Relaxed structures: ZrWC2

Biaxial strain was applied to ZrWC2 in the (0001) plane. Positive strain is tensile. Indices refer to the conventional cell of the ordered crystal (P-6m2). The atoms and the rest of the lattice relaxed, so that the only stress is the imposed one.

ZrWC2 (P-6m2), relaxed in PBEsol (our DFT code):
{"group": "P-6m2", "cell": {"a": 3.034, "c": 5.781}, "sites": [["C", "2i", "2/3", "1/3", 0.2732], ["W", "1b", 0, 0, 0.5], ["Zr", "1a", 0, 0, 0]]}

ZrWC2 (P-6m2), relaxed in revPBE (GPAW):
{"group": "P-6m2", "cell": {"a": 3.073, "c": 5.828}, "sites": [["C", "2i", "2/3", "1/3", 0.2727], ["W", "1b", 0, 0, 0.5], ["Zr", "1a", 0, 0, 0]]}

ZrWC2 (P-6m2), relaxed in r2SCAN (our DFT code):
{"group": "P-6m2", "cell": {"a": 3.061, "c": 5.789}, "sites": [["C", "2i", "2/3", "1/3", 0.273], ["W", "1b", 0, 0, 0.5], ["Zr", "1a", 0, 0, 0]]}

ZrWC2 (P-6m2), relaxed in PBE (CP2K):
{"group": "P-6m2", "cell": {"a": 3.056, "c": 5.805}, "sites": [["C", "2i", "2/3", "1/3", 0.2738], ["W", "1b", 0, 0, 0.5], ["Zr", "1a", 0, 0, 0]]}

ZrWC2 (P-6m2), -2% biaxial strain in the (0001) plane, relaxed in PBEsol (our DFT code):
{"group": "P-6m2", "cell": {"a": 2.974, "c": 5.824}, "sites": [["C", "2i", "2/3", "1/3", 0.2724], ["W", "1b", 0, 0, 0.5], ["Zr", "1a", 0, 0, 0]]}

ZrWC2 (P-6m2), -2% biaxial strain in the (0001) plane, relaxed in revPBE (GPAW):
{"group": "P-6m2", "cell": {"a": 3.012, "c": 5.869}, "sites": [["C", "2i", "2/3", "1/3", 0.2721], ["W", "1b", 0, 0, 0.5], ["Zr", "1a", 0, 0, 0]]}

ZrWC2 (P-6m2), -2% biaxial strain in the (0001) plane, relaxed in PBE (CP2K):
{"group": "P-6m2", "cell": {"a": 2.995, "c": 5.846}, "sites": [["C", "2i", "2/3", "1/3", 0.2732], ["W", "1b", 0, 0, 0.5], ["Zr", "1a", 0, 0, 0]]}

ZrWC2 (P-6m2), -1% biaxial strain in the (0001) plane, relaxed in PBEsol (our DFT code):
{"group": "P-6m2", "cell": {"a": 3.004, "c": 5.802}, "sites": [["C", "2i", "2/3", "1/3", 0.2728], ["W", "1b", 0, 0, 0.5], ["Zr", "1a", 0, 0, 0]]}

ZrWC2 (P-6m2), -1% biaxial strain in the (0001) plane, relaxed in revPBE (GPAW):
{"group": "P-6m2", "cell": {"a": 3.042, "c": 5.848}, "sites": [["C", "2i", "2/3", "1/3", 0.2724], ["W", "1b", 0, 0, 0.5], ["Zr", "1a", 0, 0, 0]]}

ZrWC2 (P-6m2), -1% biaxial strain in the (0001) plane, relaxed in PBE (CP2K):
{"group": "P-6m2", "cell": {"a": 3.025, "c": 5.825}, "sites": [["C", "2i", "2/3", "1/3", 0.2735], ["W", "1b", 0, 0, 0.5], ["Zr", "1a", 0, 0, 0]]}

ZrWC2 (P-6m2), +1% biaxial strain in the (0001) plane, relaxed in PBEsol (our DFT code):
{"group": "P-6m2", "cell": {"a": 3.065, "c": 5.761}, "sites": [["C", "2i", "2/3", "1/3", 0.2735], ["W", "1b", 0, 0, 0.5], ["Zr", "1a", 0, 0, 0]]}

ZrWC2 (P-6m2), +1% biaxial strain in the (0001) plane, relaxed in revPBE (GPAW):
{"group": "P-6m2", "cell": {"a": 3.104, "c": 5.81}, "sites": [["C", "2i", "2/3", "1/3", 0.2731], ["W", "1b", 0, 0, 0.5], ["Zr", "1a", 0, 0, 0]]}

ZrWC2 (P-6m2), +1% biaxial strain in the (0001) plane, relaxed in PBE (CP2K):
{"group": "P-6m2", "cell": {"a": 3.087, "c": 5.787}, "sites": [["C", "2i", "2/3", "1/3", 0.2741], ["W", "1b", 0, 0, 0.5], ["Zr", "1a", 0, 0, 0]]}

ZrWC2 (P-6m2), +2% biaxial strain in the (0001) plane, relaxed in PBEsol (our DFT code):
{"group": "P-6m2", "cell": {"a": 3.095, "c": 5.742}, "sites": [["C", "2i", "2/3", "1/3", 0.2739], ["W", "1b", 0, 0, 0.5], ["Zr", "1a", 0, 0, 0]]}

ZrWC2 (P-6m2), +2% biaxial strain in the (0001) plane, relaxed in revPBE (GPAW):
{"group": "P-6m2", "cell": {"a": 3.134, "c": 5.792}, "sites": [["C", "2i", "2/3", "1/3", 0.2734], ["W", "1b", 0, 0, 0.5], ["Zr", "1a", 0, 0, 0]]}

ZrWC2 (P-6m2), +2% biaxial strain in the (0001) plane, relaxed in r2SCAN (our DFT code):
{"group": "P-6m2", "cell": {"a": 3.122, "c": 5.756}, "sites": [["C", "2i", "2/3", "1/3", 0.2735], ["W", "1b", 0, 0, 0.5], ["Zr", "1a", 0, 0, 0]]}

ZrWC2 (P-6m2), +2% biaxial strain in the (0001) plane, relaxed in PBE (CP2K):
{"group": "P-6m2", "cell": {"a": 3.117, "c": 5.769}, "sites": [["C", "2i", "2/3", "1/3", 0.2744], ["W", "1b", 0, 0, 0.5], ["Zr", "1a", 0, 0, 0]]}

ZrWC2 (P-6m2), +2% biaxial strain in the (0001) plane, other dimensions held, relaxed in PBEsol (our DFT code):
{"group": "P-6m2", "cell": {"a": 3.095, "c": 5.781}, "sites": [["C", "2i", "2/3", "1/3", 0.2743], ["W", "1b", 0, 0, 0.5], ["Zr", "1a", 0, 0, 0]]}

ZrWC2 (P-6m2), +2% biaxial strain in the (0001) plane, other dimensions held, relaxed in revPBE (GPAW):
{"group": "P-6m2", "cell": {"a": 3.134, "c": 5.828}, "sites": [["C", "2i", "2/3", "1/3", 0.2738], ["W", "1b", 0, 0, 0.5], ["Zr", "1a", 0, 0, 0]]}

ZrWC2 (P-6m2), +2% biaxial strain in the (0001) plane, other dimensions held, relaxed in PBE (CP2K):
{"group": "P-6m2", "cell": {"a": 3.117, "c": 5.805}, "sites": [["C", "2i", "2/3", "1/3", 0.2747], ["W", "1b", 0, 0, 0.5], ["Zr", "1a", 0, 0, 0]]}
